Relaxed structures: RhCo

Biaxial strain was applied to RhCo in the (11-20) plane. Positive strain is tensile. Indices refer to the conventional cell of the ordered crystal (R-3m). On the cubic axes of the simpler crystal in which Co and Rh aren't told apart, (11-20) is of the type {110}. The atoms and the rest of the lattice relaxed, so that the only stress is the imposed one.

RhCo (R-3m), +1.2% biaxial strain in the (11-20) plane, spin-polarized, relaxed in PBE (GPAW):
{"group": "C2/m", "cell": {"a": 4.642, "b": 2.63, "c": 4.566, "beta": 109.81}, "sites": [["Co", "2a", 0, 0, 0], ["Rh", "2d", 0, 0.5, 0.5]]}

RhCo (R-3m), +1.2% biaxial strain in the (11-20) plane, spin-polarized, relaxed in PW91 (VASP):
{"group": "C2/m", "cell": {"a": 4.63, "b": 2.623, "c": 4.549, "beta": 109.83}, "sites": [["Co", "2a", 0, 0, 0], ["Rh", "2d", 0, 0.5, 0.5]]}

RhCo (R-3m), +2.4% biaxial strain in the (11-20) plane, spin-polarized, relaxed in PBE (GPAW):
{"group": "C2/m", "cell": {"a": 4.697, "b": 2.613, "c": 4.62, "beta": 109.81}, "sites": [["Co", "2a", 0, 0, 0], ["Rh", "2d", 0, 0.5, 0.5]]}

RhCo (R-3m), +2.4% biaxial strain in the (11-20) plane, spin-polarized, relaxed in PW91 (VASP):
{"group": "C2/m", "cell": {"a": 4.685, "b": 2.606, "c": 4.603, "beta": 109.83}, "sites": [["Co", "2a", 0, 0, 0], ["Rh", "2d", 0, 0.5, 0.5]]}

RhCo (R-3m), +3.6% biaxial strain in the (11-20) plane, spin-polarized, relaxed in PBE (GPAW):
{"group": "C2/m", "cell": {"a": 4.752, "b": 2.598, "c": 4.675, "beta": 109.81}, "sites": [["Co", "2a", 0, 0, 0], ["Rh", "2d", 0, 0.5, 0.5]]}

RhCo (R-3m), +3.6% biaxial strain in the (11-20) plane, spin-polarized, relaxed in PW91 (VASP):
{"group": "C2/m", "cell": {"a": 4.74, "b": 2.591, "c": 4.657, "beta": 109.83}, "sites": [["Co", "2a", 0, 0, 0], ["Rh", "2d", 0, 0.5, 0.5]]}

RhCo (R-3m), +3.6% biaxial strain in the (11-20) plane, other dimensions held, spin-polarized, relaxed in PBE (GPAW):
{"group": "C2/m", "cell": {"a": 4.752, "b": 2.648, "c": 4.675, "beta": 109.81}, "sites": [["Co", "2a", 0, 0, 0], ["Rh", "2d", 0, 0.5, 0.5]]}

RhCo (R-3m), +3.6% biaxial strain in the (11-20) plane, other dimensions held, spin-polarized, relaxed in PW91 (VASP):
{"group": "C2/m", "cell": {"a": 4.74, "b": 2.641, "c": 4.657, "beta": 109.83}, "sites": [["Co", "2a", 0, 0, 0], ["Rh", "2d", 0, 0.5, 0.5]]}
